Relaxed structures: Hf2TiIrSi4

A uniaxial stress strained Hf2TiIrSi4 along [010]. Positive strain is tensile. Indices refer to the conventional cell of the ordered crystal (Pm). The atoms and the rest of the lattice relaxed, so that the only stress is the imposed one.

Hf2TiIrSi4 (Pm), relaxed in r2SCAN (VASP):
{"group": "Pm", "cell": {"a": 5.028, "b": 3.783, "c": 6.562, "beta": 92.15}, "sites": [["Hf", "1a", 0.6418, 0, 0.6748], ["Hf", "1a", 0.8629, 0, 0.179], ["Ir", "1b", 0.1176, 0.5, 0.8439], ["Si", "1a", 0.1476, 0, 0.5576], ["Si", "1a", 0.3405, 0, 0.0265], ["Si", "1b", 0.632, 0.5, 0.9489], ["Si", "1b", 0.8711, 0.5, 0.4606], ["Ti", "1b", 0.3865, 0.5, 0.3087]]}

Hf2TiIrSi4 (Pm), relaxed in PBEsol (VASP):
{"group": "Pm", "cell": {"a": 5.028, "b": 3.789, "c": 6.465, "beta": 92.23}, "sites": [["Hf", "1a", 0.6428, 0, 0.6747], ["Hf", "1a", 0.8629, 0, 0.1775], ["Ir", "1b", 0.1175, 0.5, 0.84], ["Si", "1a", 0.1489, 0, 0.5583], ["Si", "1a", 0.3396, 0, 0.028], ["Si", "1b", 0.6326, 0.5, 0.9492], ["Si", "1b", 0.871, 0.5, 0.4601], ["Ti", "1b", 0.3848, 0.5, 0.3123]]}

Hf2TiIrSi4 (Pm), -0.75% uniaxial strain along [010], relaxed in r2SCAN (VASP):
{"group": "Pm", "cell": {"a": 5.031, "b": 3.754, "c": 6.598, "beta": 92.05}, "sites": [["Hf", "1a", 0.6409, 0, 0.6747], ["Hf", "1a", 0.8635, 0, 0.179], ["Ir", "1b", 0.1177, 0.5, 0.8458], ["Si", "1a", 0.1473, 0, 0.5572], ["Si", "1a", 0.341, 0, 0.0268], ["Si", "1b", 0.6328, 0.5, 0.9488], ["Si", "1b", 0.87, 0.5, 0.4598], ["Ti", "1b", 0.3869, 0.5, 0.3078]]}

Hf2TiIrSi4 (Pm), -0.75% uniaxial strain along [010], relaxed in PBEsol (VASP):
{"group": "Pm", "cell": {"a": 5.027, "b": 3.761, "c": 6.505, "beta": 92.19}, "sites": [["Hf", "1a", 0.6423, 0, 0.6747], ["Hf", "1a", 0.8636, 0, 0.1779], ["Ir", "1b", 0.1166, 0.5, 0.8431], ["Si", "1a", 0.149, 0, 0.5579], ["Si", "1a", 0.3403, 0, 0.0276], ["Si", "1b", 0.6334, 0.5, 0.9492], ["Si", "1b", 0.8699, 0.5, 0.4598], ["Ti", "1b", 0.385, 0.5, 0.3098]]}

Hf2TiIrSi4 (Pm), -1.5% uniaxial strain along [010], relaxed in r2SCAN (VASP):
{"group": "Pm", "cell": {"a": 5.033, "b": 3.726, "c": 6.635, "beta": 91.88}, "sites": [["Hf", "1a", 0.6398, 0, 0.6745], ["Hf", "1a", 0.864, 0, 0.1789], ["Ir", "1b", 0.1181, 0.5, 0.8478], ["Si", "1a", 0.1469, 0, 0.5571], ["Si", "1a", 0.3418, 0, 0.0271], ["Si", "1b", 0.6339, 0.5, 0.9486], ["Si", "1b", 0.8686, 0.5, 0.4589], ["Ti", "1b", 0.3869, 0.5, 0.307]]}

Hf2TiIrSi4 (Pm), -1.5% uniaxial strain along [010], relaxed in PBEsol (VASP):
{"group": "Pm", "cell": {"a": 5.028, "b": 3.733, "c": 6.546, "beta": 92.15}, "sites": [["Hf", "1a", 0.6416, 0, 0.6747], ["Hf", "1a", 0.8644, 0, 0.1781], ["Ir", "1b", 0.1165, 0.5, 0.8454], ["Si", "1a", 0.1489, 0, 0.5574], ["Si", "1a", 0.3408, 0, 0.0277], ["Si", "1b", 0.634, 0.5, 0.9492], ["Si", "1b", 0.8686, 0.5, 0.4592], ["Ti", "1b", 0.3852, 0.5, 0.3083]]}

Hf2TiIrSi4 (Pm), -2.25% uniaxial strain along [010], relaxed in r2SCAN (VASP):
{"group": "Pm", "cell": {"a": 5.03, "b": 3.697, "c": 6.692, "beta": 91.73}, "sites": [["Hf", "1a", 0.6389, 0, 0.6742], ["Hf", "1a", 0.8648, 0, 0.1787], ["Ir", "1b", 0.1187, 0.5, 0.8524], ["Si", "1a", 0.1463, 0, 0.5567], ["Si", "1a", 0.3433, 0, 0.0274], ["Si", "1b", 0.6353, 0.5, 0.9484], ["Si", "1b", 0.8662, 0.5, 0.4574], ["Ti", "1b", 0.3864, 0.5, 0.3048]]}

Hf2TiIrSi4 (Pm), -2.25% uniaxial strain along [010], relaxed in PBEsol (VASP):
{"group": "Pm", "cell": {"a": 5.032, "b": 3.704, "c": 6.577, "beta": 92.02}, "sites": [["Hf", "1a", 0.6403, 0, 0.6745], ["Hf", "1a", 0.8651, 0, 0.1781], ["Ir", "1b", 0.1169, 0.5, 0.8461], ["Si", "1a", 0.1484, 0, 0.5572], ["Si", "1a", 0.3414, 0, 0.0281], ["Si", "1b", 0.635, 0.5, 0.9492], ["Si", "1b", 0.8675, 0.5, 0.4586], ["Ti", "1b", 0.3854, 0.5, 0.3081]]}

Hf2TiIrSi4 (Pm), -2.25% uniaxial strain along [010], other dimensions held, relaxed in r2SCAN (VASP):
{"group": "Pm", "cell": {"a": 5.028, "b": 3.697, "c": 6.564, "beta": 92.16}, "sites": [["Hf", "1a", 0.6393, 0, 0.674], ["Hf", "1a", 0.865, 0, 0.1783], ["Ir", "1b", 0.1166, 0.5, 0.8448], ["Si", "1a", 0.1473, 0, 0.5569], ["Si", "1a", 0.3419, 0, 0.0281], ["Si", "1b", 0.6329, 0.5, 0.9487], ["Si", "1b", 0.8699, 0.5, 0.4599], ["Ti", "1b", 0.3871, 0.5, 0.3093]]}

Hf2TiIrSi4 (Pm), -2.25% uniaxial strain along [010], other dimensions held, relaxed in PBEsol (VASP):
{"group": "Pm", "cell": {"a": 5.028, "b": 3.704, "c": 6.464, "beta": 92.23}, "sites": [["Hf", "1a", 0.6403, 0, 0.6739], ["Hf", "1a", 0.8652, 0, 0.177], ["Ir", "1b", 0.1163, 0.5, 0.841], ["Si", "1a", 0.1487, 0, 0.5574], ["Si", "1a", 0.341, 0, 0.0295], ["Si", "1b", 0.6331, 0.5, 0.9492], ["Si", "1b", 0.8699, 0.5, 0.4596], ["Ti", "1b", 0.3855, 0.5, 0.3125]]}
